Relaxed structures: V3W2Al

In V3W2Al, every W atom was replaced by Nb or Ta. Each began in the structure of V3W2Al, and the atoms and the lattice relaxed within its symmetry.

V3W2Al (P4/mmm), relaxed in PBEsol (our DFT code):
{"group": "P4/mmm", "cell": {"a": 3.105, "c": 8.823}, "sites": [["Al", "1d", 0.5, 0.5, 0.5], ["V", "1a", 0, 0, 0], ["V", "2g", 0, 0, 0.3299], ["W", "2h", 0.5, 0.5, 0.1734]]}

V3W2Al (P4/mmm), relaxed in AM05 (VASP):
{"group": "P4/mmm", "cell": {"a": 3.102, "c": 8.826}, "sites": [["Al", "1d", 0.5, 0.5, 0.5], ["V", "1a", 0, 0, 0], ["V", "2g", 0, 0, 0.3296], ["W", "2h", 0.5, 0.5, 0.1731]]}

V3W2Al (P4/mmm), relaxed in TM (VASP):
{"group": "P4/mmm", "cell": {"a": 3.126, "c": 8.833}, "sites": [["Al", "1d", 0.5, 0.5, 0.5], ["V", "1a", 0, 0, 0], ["V", "2g", 0, 0, 0.3323], ["W", "2h", 0.5, 0.5, 0.1738]]}

V3W2Al (P4/mmm), relaxed in HSE06 (our DFT code):
{"group": "P4/mmm", "cell": {"a": 3.117, "c": 8.811}, "sites": [["Al", "1d", 0.5, 0.5, 0.5], ["V", "1a", 0, 0, 0], ["V", "2g", 0, 0, 0.3312], ["W", "2h", 0.5, 0.5, 0.1741]]}

V3W2Al (P4/mmm), relaxed in HISS+SOC (our DFT code):
{"group": "P4/mmm", "cell": {"a": 3.114, "c": 8.785}, "sites": [["Al", "1d", 0.5, 0.5, 0.5], ["V", "1a", 0, 0, 0], ["V", "2g", 0, 0, 0.3328], ["W", "2h", 0.5, 0.5, 0.173]]}

V3Nb2Al (P4/mmm), relaxed in PBEsol (our DFT code):
{"group": "P4/mmm", "cell": {"a": 3.181, "c": 8.852}, "sites": [["Al", "1d", 0.5, 0.5, 0.5], ["Nb", "2h", 0.5, 0.5, 0.1754], ["V", "1a", 0, 0, 0], ["V", "2g", 0, 0, 0.3361]]}

V3Nb2Al (P4/mmm), relaxed in AM05 (VASP):
{"group": "P4/mmm", "cell": {"a": 3.177, "c": 8.854}, "sites": [["Al", "1d", 0.5, 0.5, 0.5], ["Nb", "2h", 0.5, 0.5, 0.1752], ["V", "1a", 0, 0, 0], ["V", "2g", 0, 0, 0.3358]]}

V3Nb2Al (P4/mmm), relaxed in TM (VASP):
{"group": "P4/mmm", "cell": {"a": 3.201, "c": 8.902}, "sites": [["Al", "1d", 0.5, 0.5, 0.5], ["Nb", "2h", 0.5, 0.5, 0.1752], ["V", "1a", 0, 0, 0], ["V", "2g", 0, 0, 0.3367]]}

V3Nb2Al (P4/mmm), relaxed in HSE06 (our DFT code):
{"group": "P4/mmm", "cell": {"a": 3.202, "c": 8.831}, "sites": [["Al", "1d", 0.5, 0.5, 0.5], ["Nb", "2h", 0.5, 0.5, 0.1753], ["V", "1a", 0, 0, 0], ["V", "2g", 0, 0, 0.3346]]}

V3Nb2Al (P4/mmm), relaxed in HISS+SOC (our DFT code):
{"group": "P4/mmm", "cell": {"a": 3.207, "c": 8.801}, "sites": [["Al", "1d", 0.5, 0.5, 0.5], ["Nb", "2h", 0.5, 0.5, 0.1743], ["V", "1a", 0, 0, 0], ["V", "2g", 0, 0, 0.3352]]}

V3Ta2Al (P4/mmm), relaxed in PBEsol (our DFT code):
{"group": "P4/mmm", "cell": {"a": 3.178, "c": 8.876}, "sites": [["Al", "1d", 0.5, 0.5, 0.5], ["Ta", "2h", 0.5, 0.5, 0.1749], ["V", "1a", 0, 0, 0], ["V", "2g", 0, 0, 0.3375]]}

V3Ta2Al (P4/mmm), relaxed in AM05 (VASP):
{"group": "P4/mmm", "cell": {"a": 3.175, "c": 8.879}, "sites": [["Al", "1d", 0.5, 0.5, 0.5], ["Ta", "2h", 0.5, 0.5, 0.1746], ["V", "1a", 0, 0, 0], ["V", "2g", 0, 0, 0.3372]]}

V3Ta2Al (P4/mmm), relaxed in TM (VASP):
{"group": "P4/mmm", "cell": {"a": 3.191, "c": 8.919}, "sites": [["Al", "1d", 0.5, 0.5, 0.5], ["Ta", "2h", 0.5, 0.5, 0.1752], ["V", "1a", 0, 0, 0], ["V", "2g", 0, 0, 0.3411]]}

V3Ta2Al (P4/mmm), relaxed in HSE06 (our DFT code):
{"group": "P4/mmm", "cell": {"a": 3.197, "c": 8.887}, "sites": [["Al", "1d", 0.5, 0.5, 0.5], ["Ta", "2h", 0.5, 0.5, 0.175], ["V", "1a", 0, 0, 0], ["V", "2g", 0, 0, 0.3385]]}

V3Ta2Al (P4/mmm), relaxed in HISS+SOC (our DFT code) (doubtful: the run may have ended in a false, metastable or unconverged electronic or spin state):
{"group": "P4/mmm", "cell": {"a": 3.202, "c": 8.937}, "sites": [["Al", "1d", 0.5, 0.5, 0.5], ["Ta", "2h", 0.5, 0.5, 0.1724], ["V", "1a", 0, 0, 0], ["V", "2g", 0, 0, 0.3383]]}

V3Ta2Al (P4/mmm), held on the lattice of V3W2Al, relaxed in r2SCAN (our DFT code):
{"group": "P4/mmm", "cell": {"a": 3.123, "c": 8.862}, "sites": [["Al", "1d", 0.5, 0.5, 0.5], ["Ta", "2h", 0.5, 0.5, 0.1752], ["V", "1a", 0, 0, 0], ["V", "2g", 0, 0, 0.3408]]}

V3Ta2Al (P4/mmm), held on the lattice of V3W2Al, relaxed in PBEsol (our DFT code):
{"group": "P4/mmm", "cell": {"a": 3.105, "c": 8.824}, "sites": [["Al", "1d", 0.5, 0.5, 0.5], ["Ta", "2h", 0.5, 0.5, 0.1751], ["V", "1a", 0, 0, 0], ["V", "2g", 0, 0, 0.3403]]}

V3Ta2Al (P4/mmm), held on the lattice of V3W2Al, relaxed in AM05 (VASP):
{"group": "P4/mmm", "cell": {"a": 3.102, "c": 8.825}, "sites": [["Al", "1d", 0.5, 0.5, 0.5], ["Ta", "2h", 0.5, 0.5, 0.1749], ["V", "1a", 0, 0, 0], ["V", "2g", 0, 0, 0.34]]}

V3Ta2Al (P4/mmm), held on the lattice of V3W2Al, relaxed in TM (VASP):
{"group": "P4/mmm", "cell": {"a": 3.126, "c": 8.831}, "sites": [["Al", "1d", 0.5, 0.5, 0.5], ["Ta", "2h", 0.5, 0.5, 0.1753], ["V", "1a", 0, 0, 0], ["V", "2g", 0, 0, 0.3423]]}

V3Ta2Al (P4/mmm), held on the lattice of V3W2Al, relaxed in HSE06 (our DFT code):
{"group": "P4/mmm", "cell": {"a": 3.117, "c": 8.812}, "sites": [["Al", "1d", 0.5, 0.5, 0.5], ["Ta", "2h", 0.5, 0.5, 0.1757], ["V", "1a", 0, 0, 0], ["V", "2g", 0, 0, 0.3415]]}

V3Ta2Al (P4/mmm), held on the lattice of V3W2Al, relaxed in HISS+SOC (our DFT code):
{"group": "P4/mmm", "cell": {"a": 3.114, "c": 8.785}, "sites": [["Al", "1d", 0.5, 0.5, 0.5], ["Ta", "2h", 0.5, 0.5, 0.1749], ["V", "1a", 0, 0, 0], ["V", "2g", 0, 0, 0.3412]]}
